Crystal record: Ru2Al9 (P21/c)

This crystal was modelled from Ir2Al9 (P21/c) by replacing Ir by Ru.

Method
The geometry is from PBE (420 eV cutoff) under symmetry constraints. Values from the machine-learned potential SevenNet-0 follow a separate relaxation.

Computing times, on virtual CPUs of a shared Intel Xeon (Granite Rapids) server
Method | k-points | One run
PBE | 6×5×4 | 3.9 min on 1 CPU
r2SCAN+rVV10 | 6×5×4 | 2.7 min on 8 CPUs
SevenNet-0 | n/a | under 1 s on 1 CPU
One run is the wall time to compute the 22-atom cell from scratch, at fixed geometry with those k-points, plus any analysis of its bands, orbitals and charges, which differs between methods.

The density of states is a broadened average over interpolated bands, and can be 20% or more from the value at the Fermi level itself.

Structure
Monoclinic, P21/c (No. 14), with a = 6.339 Å, b = 6.518 Å, c = 8.831 Å, β = 95.8°
Al 2b (1/2, 0, 0), 4e (0.276, 0.114, 0.457), 4e (0.095, 0.470, 0.231), 4e (0.113, 0.809, 0.004), 4e (0.591, 0.298, 0.224)
Ru 4e (0.237, 0.123, 0.167)

Properties
Formation energy (eV/atom): PBE gives −0.372, SevenNet-0 gives −0.440
Volume per atom (Å³): PBE gives 16.50, SevenNet-0 gives 16.39
Bulk modulus (GPa): PBE gives 99, SevenNet-0 gives 74
Density of states within 0.4 eV of E_F (states/eV per atom): PBE gives 0.38
Shear modulus (GPa): PBE gives 48, SevenNet-0 gives 13
Highest phonon at Γ (cm⁻¹): PBE gives 428, SevenNet-0 gives 320

It has no band gap in PBE, and the states at the Fermi level are mainly Al p and Ru d.

Stability
At 0 K, PBE finds no imaginary vibration at the zone centre.